Relaxed structures: Li2ZrO3

In Li2ZrO3, every Zr atom was replaced by Ti or Hf. Each began in the structure of Li2ZrO3, and the atoms and the lattice relaxed within its symmetry.

Li2ZrO3 (C2/c), relaxed in LDA (SIESTA):
{"group": "C2/c", "cell": {"a": 5.242, "b": 8.972, "c": 5.303, "beta": 110.87}, "sites": [["Li", "4e", 0, 0.2558, 0.25], ["Li", "4e", 0, 0.424, 0.75], ["O", "4c", 0.25, 0.25, 0], ["O", "8f", 0.234, 0.0764, 0.5066], ["Zr", "4e", 0, 0.0918, 0.75]]}

Li2TiO3 (C2/c), relaxed in PBE (VASP):
{"group": "C2/c", "cell": {"a": 5.224, "b": 8.634, "c": 5.09, "beta": 112.45}, "sites": [["Li", "4e", 0, 0.2565, 0.25], ["Li", "4e", 0, 0.4189, 0.75], ["O", "4c", 0.25, 0.25, 0], ["O", "8f", 0.2219, 0.0739, 0.5136], ["Ti", "4e", 0, 0.0889, 0.75]]}

Li2TiO3 (C2/c), relaxed in LDA (SIESTA):
{"group": "C2/c", "cell": {"a": 5.039, "b": 8.484, "c": 4.955, "beta": 111.18}, "sites": [["Li", "4e", 0, 0.2558, 0.75], ["Li", "4e", 0, 0.4194, 0.25], ["O", "4d", 0.25, 0.25, 0.5], ["O", "8f", 0.2262, 0.0749, 0.0079], ["Ti", "4e", 0, 0.0897, 0.25]]}

Li2HfO3 (C2/c), relaxed in LDA (SIESTA):
{"group": "C2/c", "cell": {"a": 5.234, "b": 8.88, "c": 5.254, "beta": 111.26}, "sites": [["Hf", "4e", 0, 0.0914, 0.75], ["Li", "4e", 0, 0.257, 0.25], ["Li", "4e", 0, 0.4236, 0.75], ["O", "4c", 0.25, 0.25, 0], ["O", "8f", 0.2321, 0.0761, 0.5083]]}

Li2TiO3 (C2/c), held on the lattice of Li2ZrO3, relaxed in PBE (VASP):
{"group": "C2/c", "cell": {"a": 5.446, "b": 9.077, "c": 5.451, "beta": 112.64}, "sites": [["Li", "4e", 0, 0.2517, 0.75], ["Li", "4e", 0, 0.4135, 0.25], ["O", "4d", 0.25, 0.25, 0.5], ["O", "8f", 0.2102, 0.0678, 0.0178], ["Ti", "4e", 0, 0.0853, 0.25]]}

Li2TiO3 (C2/c), held on the lattice of Li2ZrO3, relaxed in LDA (SIESTA):
{"group": "C2/c", "cell": {"a": 5.242, "b": 8.972, "c": 5.302, "beta": 110.86}, "sites": [["Li", "4e", 0, 0.2505, 0.75], ["Li", "4e", 0, 0.4152, 0.25], ["O", "4d", 0.25, 0.25, 0.5], ["O", "8f", 0.2136, 0.0678, 0.0118], ["Ti", "4e", 0, 0.0872, 0.25]]}
